Orthorhombic CrWCN from first principles

The starting structure is that of WN (P-6m2), with half of the W replaced by Cr and half of the N replaced by C in one ordered arrangement.

Structure relaxed by r2SCAN in the program VASP. Relaxed separately: PBEsol (VASP) and the machine-learned potential MACE-MPA-0.

Computing times, on virtual CPUs of a shared Intel Xeon server
Method | k-points | One run
r2SCAN (VASP) | 13×13×8 | 2.9 min on 1 CPU
PBEsol (VASP) | 13×13×8 | 68 s on 1 CPU
r2SCAN+rVV10 (VASP) | 13×13×8 | 2.6 min on 1 CPU
MACE-MPA-0 | n/a | under 1 s on 1 CPU
One run is the wall time to compute the 4-atom cell from scratch, at fixed geometry with those k-points, plus any analysis of its bands, orbitals and charges, which differs between methods.

The properties listed below are for a state with no moment on Cr. The formation energy's elemental references include diamond-cubic C. The density of states is a broadened average over interpolated bands, and can be 20% or more from the value at the Fermi level itself.

{"space_group": "Pmm2 (No. 25)", "abc_angstrom": [2.739, 2.806, 4.83], "angles": [90, 90, 90], "sites": [["C", "1a", 0, 0, 0.1574], ["N", "1b", 0, 0.5, 0.6731], ["Cr", "1d", 0.5, 0.5, 0.0062], ["W", "1c", 0.5, 0, 0.4967]]}

Method | Formation energy (eV/atom) | Bulk modulus (GPa) | Density of states within 0.4 eV of E_F (states/eV per atom) | Shear modulus (GPa)
r2SCAN | −0.231 | n/a | 0.37 | n/a
PBEsol | −0.379 | 384 | 0.38 | 260
MACE-MPA-0 | −0.155 | 359 | n/a | 176

At 0 K, PBEsol finds no imaginary vibration at the zone centre.